Cubic La4Pd3PtBi4 from first principles

This crystal was modelled from GdPdBi (F-43m) by replacing 25% of the Pd by Pt in an ordered pattern, then replacing Gd by La.

How was it computed?
Our DFT code relaxed the cell in PBEsol, with our DFT code's soft PAW datasets, plane waves to 420 eV, Gaussian smearing of 0.1 eV. A copy was also relaxed with the hybrid HSE06 (our DFT code) and the machine-learned potential PET-OMat-S.

Computing times, on virtual CPUs of a shared Intel Xeon server
Method | k-points | One run
PBEsol (our DFT code) | 5×5×5 | 69 s on 1 CPU
r2SCAN (our DFT code) | 5×5×5 | 76 s on 1 CPU
TASK (VASP) | 5×5×5 | not given
HSE06 (our DFT code) | 5×5×5 | 2.2 min on 8 CPUs
PET-OMat-S | n/a | under 1 s on 1 CPU
One run is the wall time to compute the 12-atom cell from scratch, at fixed geometry with those k-points, plus any analysis of its bands, orbitals and charges, which differs between methods.

Spin-orbit coupling is left out of the properties listed below, though the crystal holds Bi and Pt.

Where are the atoms?
The crystal is cubic (P-43m). Its primitive cell in POSCAR format:
La4Pd3PtBi4
1.0
-6.8494 0 0
0 0 6.8494
0 6.8494 0
Pt Pd La Bi
1 3 4 4
Direct
0.25 0.75 0.75
0.25 0.25 0.25
0.75 0.75 0.25
0.75 0.25 0.75
0.0009 0.9991 0.9991
0.0009 0.5009 0.5009
0.4991 0.9991 0.5009
0.4991 0.5009 0.9991
0.5008 0.4992 0.4992
0.5008 0.0008 0.0008
0.9992 0.4992 0.0008
0.9992 0.0008 0.4992

What does the calculation predict?
Property | Method and value
Band gap (eV) | PBEsol gives 0.08, HSE06 gives 0.28
Formation energy (eV/atom) | PBEsol gives −0.998, HSE06 gives −1.245, PET-OMat-S gives −0.978
Volume per atom (Å³) | PBEsol gives 26.78, HSE06 gives 27.46, PET-OMat-S gives 28.16
Bulk modulus (GPa) | PBEsol gives 82, HSE06 gives 78, PET-OMat-S gives 72
Shear modulus (GPa) | PBEsol gives 36, HSE06 gives 38, PET-OMat-S gives 33

The PBEsol gap is so narrow that the bands may be crossed or inverted.

What is known of its stability?
At 0 K, PBEsol finds no imaginary vibration at the zone centre.